Relaxed structures: SrFeNO2

Hydrostatic pressure was applied to SrFeNO2. The atoms and the lattice relaxed at each pressure.

SrFeNO2 (P4/mmm), at 2.5 GPa, spin-polarized, relaxed in PBEsol (VASP):
{"group": "P4/mmm", "cell": {"a": 3.91, "c": 3.536}, "sites": [["Fe", "1d", 0.5, 0.5, 0.5], ["N", "1c", 0.5, 0.5, 0], ["O", "2e", 0, 0.5, 0.5], ["Sr", "1a", 0, 0, 0]]}

SrFeNO2 (P4/mmm), at 5 GPa, spin-polarized, relaxed in PBEsol (VASP):
{"group": "P4/mmm", "cell": {"a": 3.887, "c": 3.527}, "sites": [["Fe", "1d", 0.5, 0.5, 0.5], ["N", "1c", 0.5, 0.5, 0], ["O", "2e", 0, 0.5, 0.5], ["Sr", "1a", 0, 0, 0]]}

SrFeNO2 (P4/mmm), at 7.5 GPa, spin-polarized, relaxed in PBEsol (VASP):
{"group": "P4/mmm", "cell": {"a": 3.865, "c": 3.518}, "sites": [["Fe", "1d", 0.5, 0.5, 0.5], ["N", "1c", 0.5, 0.5, 0], ["O", "2e", 0, 0.5, 0.5], ["Sr", "1a", 0, 0, 0]]}
